Relaxed structures: ZrCl4

Biaxial strain was applied to ZrCl4 in the (010) plane. Positive strain is tensile. The atoms and the rest of the lattice relaxed, so that the only stress is the imposed one.

ZrCl4 (P2/c), -0.75% biaxial strain in the (010) plane, relaxed in PBE+D3(BJ) (VASP):
{"group": "P2/c", "cell": {"a": 6.278, "b": 7.45, "c": 6.162, "beta": 108.66}, "sites": [["Cl", "4g", 0.232, 0.1075, 0.9959], ["Cl", "4g", 0.2571, 0.3655, 0.4858], ["Zr", "2e", 0, 0.1668, 0.25]]}

ZrCl4 (P2/c), -0.75% biaxial strain in the (010) plane, relaxed in LDA (CP2K):
{"group": "P2/c", "cell": {"a": 6.05, "b": 7.171, "c": 5.994, "beta": 109.01}, "sites": [["Cl", "4g", 0.2394, 0.1103, 0.9952], ["Cl", "4g", 0.2634, 0.3727, 0.4949], ["Zr", "2e", 0, 0.1698, 0.25]]}

ZrCl4 (P2/c), +0.75% biaxial strain in the (010) plane, relaxed in PBE+D3(BJ) (VASP):
{"group": "P2/c", "cell": {"a": 6.372, "b": 7.367, "c": 6.255, "beta": 108.66}, "sites": [["Cl", "4g", 0.2275, 0.1093, 0.9963], ["Cl", "4g", 0.2557, 0.3666, 0.4805], ["Zr", "2e", 0, 0.1661, 0.25]]}

ZrCl4 (P2/c), +0.75% biaxial strain in the (010) plane, relaxed in LDA (CP2K):
{"group": "P2/c", "cell": {"a": 6.142, "b": 7.082, "c": 6.085, "beta": 109.01}, "sites": [["Cl", "4g", 0.2349, 0.1122, 0.9958], ["Cl", "4g", 0.2623, 0.374, 0.49], ["Zr", "2e", 0, 0.1694, 0.25]]}

ZrCl4 (P2/c), +1.5% biaxial strain in the (010) plane, relaxed in PBE+D3(BJ) (VASP):
{"group": "P2/c", "cell": {"a": 6.42, "b": 7.33, "c": 6.301, "beta": 108.66}, "sites": [["Cl", "4g", 0.2252, 0.1102, 0.9965], ["Cl", "4g", 0.255, 0.367, 0.4778], ["Zr", "2e", 0, 0.1657, 0.25]]}

ZrCl4 (P2/c), +1.5% biaxial strain in the (010) plane, relaxed in LDA (CP2K):
{"group": "P2/c", "cell": {"a": 6.188, "b": 7.045, "c": 6.13, "beta": 109.01}, "sites": [["Cl", "4g", 0.2326, 0.1131, 0.9961], ["Cl", "4g", 0.2617, 0.3745, 0.4873], ["Zr", "2e", 0, 0.1691, 0.25]]}

ZrCl4 (P2/c), +1.5% biaxial strain in the (010) plane, other dimensions held, relaxed in PBE+D3(BJ) (VASP):
{"group": "P2/c", "cell": {"a": 6.42, "b": 7.407, "c": 6.301, "beta": 108.66}, "sites": [["Cl", "4g", 0.2252, 0.1089, 0.9967], ["Cl", "4g", 0.2545, 0.3645, 0.4774], ["Zr", "2e", 0, 0.1647, 0.25]]}

ZrCl4 (P2/c), +1.5% biaxial strain in the (010) plane, other dimensions held, relaxed in LDA (CP2K):
{"group": "P2/c", "cell": {"a": 6.188, "b": 7.124, "c": 6.13, "beta": 109.01}, "sites": [["Cl", "4g", 0.2325, 0.1116, 0.9963], ["Cl", "4g", 0.2612, 0.372, 0.4865], ["Zr", "2e", 0, 0.1681, 0.25]]}
